Relaxed structures: MgCdZn4O6

In MgCdZn4O6, one Mg atom in 4 was replaced by Li or In. All runs used one cell of 48 atoms, in which the atoms and the lattice relaxed.

MgCdZn4O6 (Pm), relaxed in r2SCAN:
{"group": "Pm", "cell": {"a": 5.668, "b": 3.27, "c": 8.068, "beta": 90.08}, "sites": [["Cd", "1b", 0.1653, 0.5, 0.3388], ["Mg", "1a", 0.3389, 0, 0.6787], ["O", "1a", 0.3363, 0, 0.923], ["O", "1a", 0.6641, 0, 0.581], ["O", "1a", 0.9749, 0, 0.2291], ["O", "1b", 0.1717, 0.5, 0.6087], ["O", "1b", 0.5218, 0.5, 0.2449], ["O", "1b", 0.8291, 0.5, 0.9085], ["Zn", "1a", 0.666, 0, 0.3333], ["Zn", "1a", 0.9962, 0, 0.988], ["Zn", "1b", 0.5042, 0.5, 0.0018], ["Zn", "1b", 0.8314, 0.5, 0.6642]]}

Li substituting for Mg in MgCdZn4O6 (Pm), 1 in 4, relaxed in r2SCAN:
48
Lattice="-5.6606 6.5101 0.0035 -5.6606 -6.5101 0.0035 5.6556 0 8.0534" pbc="T T T"
Zn -8.471 -1.629 0.02
Zn -8.471 1.629 0.02
O -5.801 0 1.826
O -0.136 0 1.84
O -5.789 -3.274 1.855
O -5.789 3.274 1.855
O -8.361 -1.629 1.972
O -2.706 -1.63 1.964
O -8.361 1.629 1.972
O -2.706 1.63 1.964
Zn -1.88 -3.251 2.691
Cd -4.724 -1.626 2.741
Zn -7.542 0 2.705
Zn -1.886 0 2.681
Cd -4.724 1.626 2.741
Zn -1.88 3.251 2.691
Cd -4.704 -4.907 2.792
Cd -4.704 4.907 2.792
O -7.508 0 4.648
O -1.911 -3.253 4.677
O -1.919 0 4.672
O -1.911 3.253 4.677
O -4.692 -1.634 4.91
O 0.94 -1.643 4.912
O -4.692 1.634 4.91
O 0.94 1.643 4.912
Zn -0.98 -4.901 5.337
Zn -0.941 -1.62 5.343
Zn -0.941 1.62 5.343
Zn -0.98 4.901 5.337
Mg -3.751 -3.282 5.472
Mg -3.753 0 5.467
Li 1.886 0 5.467
Mg -3.751 3.282 5.472
O -0.973 -4.878 7.32
O -0.982 -1.628 7.327
O -0.982 1.628 7.327
O -0.973 4.878 7.32
O 1.895 -3.257 7.448
O -3.768 0 7.444
O 1.895 3.257 7.448
O 1.894 0 7.464
Zn 0.004 0 7.922
Zn -0.028 -3.254 7.965
Zn 2.834 -1.602 8.04
Zn -5.694 0 7.962
Zn 2.834 1.602 8.04
Zn -0.028 3.254 7.965

Li substituting for Mg in MgCdZn4O6 (Pm), 1 in 4, relaxed in PBEsol:
48
Lattice="-5.654 6.5048 0.0045 -5.654 -6.5048 0.0045 5.6476 0 8.0412" pbc="T T T"
Zn -8.463 -1.628 0.022
Zn -8.463 1.628 0.022
O -5.793 0 1.83
O -0.133 0 1.841
O -5.78 -3.27 1.856
O -5.78 3.27 1.856
O -8.353 -1.627 1.972
O -2.703 -1.629 1.962
O -8.353 1.627 1.972
O -2.703 1.629 1.962
Zn -1.878 -3.25 2.69
Cd -4.716 -1.625 2.737
Zn -7.534 0 2.71
Zn -1.884 0 2.681
Cd -4.716 1.625 2.737
Zn -1.878 3.25 2.69
Cd -4.699 -4.901 2.789
Cd -4.699 4.901 2.789
O -7.507 0 4.649
O -1.903 -3.25 4.671
O -1.913 0 4.665
O -1.903 3.25 4.671
O -4.692 -1.635 4.898
O 0.939 -1.632 4.9
O -4.692 1.635 4.898
O 0.939 1.632 4.9
Zn -0.979 -4.899 5.328
Zn -0.939 -1.618 5.334
Zn -0.939 1.618 5.334
Zn -0.979 4.899 5.328
Mg -3.748 -3.282 5.46
Mg -3.75 0 5.456
Li 1.884 0 5.453
Mg -3.748 3.282 5.46
O -0.974 -4.874 7.311
O -0.983 -1.626 7.318
O -0.983 1.626 7.318
O -0.974 4.874 7.311
O 1.89 -3.254 7.441
O -3.767 0 7.438
O 1.889 0 7.449
O 1.89 3.254 7.441
Zn 0.003 0 7.914
Zn -0.03 -3.251 7.955
Zn 2.826 -1.6 8.029
Zn -5.69 0 7.953
Zn 2.826 1.6 8.029
Zn -0.03 3.251 7.955

Li substituting for Mg in MgCdZn4O6 (Pm), 1 in 4, relaxed in r2SCAN+D3(BJ)-ATM:
48
Lattice="-5.6451 6.4933 0.004 -5.6451 -6.4933 0.004 5.6394 0 8.0349" pbc="T T T"
Zn -8.448 -1.624 0.021
Zn -8.448 1.624 0.021
O -5.786 0 1.82
O -0.135 0 1.834
O -5.773 -3.267 1.851
O -5.773 3.267 1.851
O -8.338 -1.625 1.968
O -2.7 -1.626 1.958
O -8.338 1.625 1.968
O -2.7 1.626 1.958
Zn -1.876 -3.242 2.686
Cd -4.712 -1.622 2.737
Zn -7.522 0 2.701
Zn -1.881 0 2.675
Cd -4.712 1.622 2.737
Zn -1.876 3.242 2.686
Cd -4.691 -4.895 2.791
Cd -4.691 4.895 2.791
O -7.495 0 4.64
O -1.907 -3.243 4.666
O -1.915 0 4.661
O -1.907 3.243 4.666
O -4.68 -1.631 4.902
O 0.941 -1.635 4.906
O -4.68 1.631 4.902
O 0.941 1.635 4.906
Zn -0.98 -4.889 5.324
Zn -0.938 -1.614 5.331
Zn -0.938 1.614 5.331
Zn -0.98 4.889 5.324
Mg -3.74 -3.274 5.461
Mg -3.743 0 5.456
Li 1.884 0 5.455
Mg -3.74 3.274 5.461
O -0.971 -4.865 7.302
O -0.981 -1.624 7.31
O -0.981 1.624 7.31
O -0.971 4.865 7.302
O 1.89 -3.249 7.431
O -3.758 0 7.427
O 1.89 0 7.441
O 1.89 3.249 7.431
Zn -0.028 -3.246 7.946
Zn -5.679 0 7.943
Zn 0.004 0 7.901
Zn -0.028 3.246 7.946
Zn 2.825 -1.598 8.021
Zn 2.825 1.598 8.021

In substituting for Mg in MgCdZn4O6 (Pm), 1 in 4, relaxed in r2SCAN:
48
Lattice="-5.7021 6.5817 0.0059 -5.7021 -6.5817 0.0059 5.6937 0 8.0984" pbc="T T T"
Zn -8.538 -1.643 0.017
Zn -8.538 1.643 0.017
Zn -2.793 -1.694 0.065
Zn -2.793 1.694 0.065
O -0.165 0 1.846
O -5.863 -3.26 1.852
O -5.834 0 1.873
O -5.863 3.26 1.852
O -2.718 -1.656 2.015
O -8.437 -1.643 1.986
O -8.437 1.643 1.986
O -2.718 1.656 2.015
Cd -4.782 -4.921 2.675
Zn -1.907 -3.309 2.709
Zn -7.605 0 2.651
Zn -1.912 0 2.708
Zn -1.907 3.309 2.709
Cd -4.782 4.921 2.675
Cd -4.755 -1.645 2.753
Cd -4.755 1.645 2.753
O -1.926 -3.309 4.717
O -7.519 0 4.687
O -1.923 0 4.717
O -1.926 3.309 4.717
O 0.927 -1.718 4.9
O -4.706 -1.639 4.943
O -4.706 1.639 4.943
O 0.927 1.718 4.9
Zn -0.914 -4.893 5.398
Zn -1.025 -1.654 5.384
Zn -1.025 1.654 5.384
Zn -0.914 4.893 5.398
Mg -3.763 -3.259 5.511
Mg -3.775 0 5.509
In 1.95 0 5.496
Mg -3.763 3.259 5.511
O -0.981 -4.931 7.368
O -0.989 -1.64 7.355
O -0.989 1.64 7.355
O -0.981 4.931 7.368
O 1.91 -3.284 7.477
O -3.796 0 7.485
O 1.91 3.284 7.477
O 1.91 0 7.577
Zn -0.03 -3.275 8.005
Zn -5.736 0 8.006
Zn -0.086 0 8.039
Zn -0.03 3.275 8.005

In substituting for Mg in MgCdZn4O6 (Pm), 1 in 4, relaxed in PBEsol:
48
Lattice="-5.6947 6.5779 0.0086 -5.6947 -6.5779 0.0086 5.6825 0 8.0823" pbc="T T T"
Zn -8.53 -1.642 0.021
Zn -8.53 1.642 0.021
Zn -2.792 -1.693 0.064
Zn -2.792 1.693 0.064
O -0.161 0 1.849
O -5.852 -3.259 1.856
O -5.823 0 1.877
O -5.852 3.259 1.856
O -2.715 -1.654 2.013
O -8.425 -1.642 1.988
O -8.425 1.642 1.988
O -2.715 1.654 2.013
Cd -4.772 -4.918 2.671
Zn -1.903 -3.305 2.707
Cd -4.746 -1.644 2.749
Zn -7.595 0 2.653
Zn -1.91 0 2.706
Cd -4.746 1.644 2.749
Zn -1.903 3.305 2.707
Cd -4.772 4.918 2.671
O -1.921 -3.306 4.708
O -7.51 0 4.683
O -1.92 0 4.708
O -1.921 3.306 4.708
O 0.918 -1.713 4.883
O -4.711 -1.64 4.93
O -4.711 1.64 4.93
O 0.918 1.713 4.883
Zn -0.919 -4.89 5.39
Zn -1.027 -1.651 5.376
Zn -1.027 1.651 5.376
Zn -0.919 4.89 5.39
Mg -3.761 -3.26 5.499
Mg -3.776 0 5.497
In 1.943 0 5.484
Mg -3.761 3.26 5.499
O -0.991 -1.64 7.346
O -0.991 1.64 7.346
O -0.983 -4.929 7.359
O -0.983 4.929 7.359
O 1.902 -3.283 7.468
O -3.797 0 7.479
O 1.902 3.283 7.468
O 1.902 0 7.568
Zn -0.033 -3.274 7.994
Zn -5.732 0 7.999
Zn -0.09 0 8.027
Zn -0.033 3.274 7.994

In substituting for Mg in MgCdZn4O6 (Pm), 1 in 4, relaxed in r2SCAN+D3(BJ)-ATM:
48
Lattice="-5.6872 6.5657 0.0067 -5.6872 -6.5657 0.0067 5.6777 0 8.08" pbc="T T T"
Zn -8.516 -1.64 0.019
Zn -8.516 1.64 0.019
Zn -2.785 -1.689 0.066
Zn -2.785 1.689 0.066
O -5.849 -3.252 1.846
O -0.167 0 1.84
O -5.849 3.252 1.846
O -5.819 0 1.868
O -2.711 -1.652 2.012
O -8.416 -1.639 1.982
O -8.416 1.639 1.982
O -2.711 1.652 2.012
Zn -7.586 0 2.647
Cd -4.771 -4.909 2.672
Zn -1.903 -3.301 2.704
Zn -1.909 0 2.703
Zn -1.903 3.301 2.704
Cd -4.771 4.909 2.672
Cd -4.744 -1.641 2.751
Cd -4.744 1.641 2.751
O -1.922 -3.302 4.706
O -7.497 0 4.676
O -1.919 0 4.706
O -1.922 3.302 4.706
O 0.924 -1.716 4.89
O -4.693 -1.635 4.935
O -4.693 1.635 4.935
O 0.924 1.716 4.89
Zn -0.912 -4.882 5.386
Zn -1.024 -1.65 5.371
Zn -1.024 1.65 5.371
Zn -0.912 4.882 5.386
Mg -3.752 -3.251 5.5
Mg -3.763 0 5.499
In 1.946 0 5.484
Mg -3.752 3.251 5.5
O -0.988 -1.637 7.338
O -0.988 1.637 7.338
O -0.98 -4.919 7.351
O -0.98 4.919 7.351
O 1.904 -3.276 7.461
O -3.787 0 7.47
O 1.904 3.276 7.461
O 1.904 0 7.562
Zn -0.03 -3.267 7.985
Zn -5.721 0 7.987
Zn -0.087 0 8.019
Zn -0.03 3.267 7.985
